Relaxed structures: Cu4O3

In Cu4O3, one O atom in 12 (site 1 of 2) was replaced by P or Cl. All runs used one cell of 28 atoms, in which the atoms and the lattice relaxed.

Cu4O3 (I41/amd), spin-polarized, relaxed in r2SCAN+D3(BJ)-ATM:
{"group": "I4_1/amd", "origin": 2, "cell": {"a": 5.777, "c": 9.843}, "sites": [["Cu", "8c", 0, 0, 0], ["Cu", "8d", 0, 0, 0.5], ["O", "4a", 0, 0.25, 0.875], ["O", "8e", 0, 0.25, 0.1368]]}

P substituting for O (site 1 of 2) in Cu4O3 (I41/amd), 1 in 12, spin-polarized, relaxed in r2SCAN:
{"group": "C222", "cell": {"a": 8.356, "b": 9.93, "c": 8.384}, "sites": [["Cu", "8l", 0.1239, 0.3768, 0.8738], ["Cu", "8l", 0.1249, 0.1242, 0.1151], ["Cu", "8l", 0.127, 0.1219, 0.6243], ["Cu", "8l", 0.1312, 0.3626, 0.3595], ["O", "2a", 0, 0, 0], ["O", "4g", 0, 0.2662, 0], ["O", "4h", 0, 0.2325, 0.5], ["O", "4k", 0.25, 0.25, 0.2252], ["O", "8l", 0.2479, 0.0111, 0.7535], ["P", "2c", 0, 0.5, 0.5]]}

P substituting for O (site 1 of 2) in Cu4O3 (I41/amd), 1 in 12, spin-polarized, relaxed in PBEsol (doubtful: it relaxed to a cell whose proportions differ from the given one's by over 8%):
{"group": "C222", "cell": {"a": 8.345, "b": 9.861, "c": 8.342}, "sites": [["Cu", "8l", 0.122, 0.3773, 0.8727], ["Cu", "8l", 0.1252, 0.1232, 0.1155], ["Cu", "8l", 0.1294, 0.36, 0.3597], ["Cu", "8l", 0.1295, 0.1219, 0.6233], ["O", "2a", 0, 0, 0], ["O", "4g", 0, 0.2663, 0], ["O", "4h", 0, 0.2315, 0.5], ["O", "4k", 0.25, 0.25, 0.2226], ["O", "8l", 0.2499, 0.0106, 0.7521], ["P", "2c", 0, 0.5, 0.5]]}

P substituting for O (site 1 of 2) in Cu4O3 (I41/amd), 1 in 12, spin-polarized, relaxed in r2SCAN+D3(BJ)-ATM:
{"group": "C222", "cell": {"a": 8.31, "b": 9.934, "c": 8.34}, "sites": [["Cu", "8l", 0.1238, 0.3769, 0.8737], ["Cu", "8l", 0.125, 0.1242, 0.115], ["Cu", "8l", 0.1269, 0.1213, 0.6241], ["Cu", "8l", 0.1309, 0.3622, 0.3597], ["O", "2a", 0, 0, 0], ["O", "4g", 0, 0.2659, 0], ["O", "4h", 0, 0.2325, 0.5], ["O", "4k", 0.25, 0.25, 0.2252], ["O", "8l", 0.2481, 0.0104, 0.7534], ["P", "2c", 0, 0.5, 0.5]]}

Cl substituting for O (site 1 of 2) in Cu4O3 (I41/amd), 1 in 12, spin-polarized, relaxed in r2SCAN:
{"group": "C222", "cell": {"a": 8.342, "b": 9.998, "c": 8.419}, "sites": [["Cl", "2c", 0, 0.5, 0.5], ["Cu", "8l", 0.123, 0.1144, 0.6263], ["Cu", "8l", 0.1246, 0.3759, 0.8772], ["Cu", "8l", 0.126, 0.1228, 0.1148], ["Cu", "8l", 0.128, 0.3567, 0.3562], ["O", "2a", 0, 0, 0], ["O", "4g", 0, 0.2638, 0], ["O", "4h", 0, 0.2236, 0.5], ["O", "4k", 0.25, 0.25, 0.2241], ["O", "8l", 0.2497, 0.0113, 0.7574]]}

Cl substituting for O (site 1 of 2) in Cu4O3 (I41/amd), 1 in 12, spin-polarized, relaxed in PBEsol (doubtful):
{"group": "C222", "cell": {"a": 8.252, "b": 9.85, "c": 8.514}, "sites": [["Cl", "2c", 0, 0.5, 0.5], ["Cu", "8l", 0.1187, 0.3476, 0.3572], ["Cu", "8l", 0.1227, 0.1105, 0.6308], ["Cu", "8l", 0.1247, 0.3728, 0.8769], ["Cu", "8l", 0.1267, 0.1215, 0.1156], ["O", "2a", 0, 0, 0], ["O", "4g", 0, 0.2603, 0], ["O", "4h", 0, 0.2151, 0.5], ["O", "4k", 0.25, 0.25, 0.219], ["O", "8l", 0.2491, 0.4895, 0.7616]]}

Cl substituting for O (site 1 of 2) in Cu4O3 (I41/amd), 1 in 12, spin-polarized, relaxed in r2SCAN+D3(BJ)-ATM:
{"group": "C222", "cell": {"a": 8.297, "b": 9.996, "c": 8.38}, "sites": [["Cl", "2c", 0, 0.5, 0.5], ["Cu", "8l", 0.1231, 0.1142, 0.6262], ["Cu", "8l", 0.1244, 0.376, 0.8771], ["Cu", "8l", 0.1261, 0.1228, 0.1148], ["Cu", "8l", 0.1276, 0.3566, 0.3564], ["O", "2a", 0, 0, 0], ["O", "4g", 0, 0.2634, 0], ["O", "4h", 0, 0.224, 0.5], ["O", "4k", 0.25, 0.25, 0.224], ["O", "8l", 0.25, 0.4892, 0.7572]]}
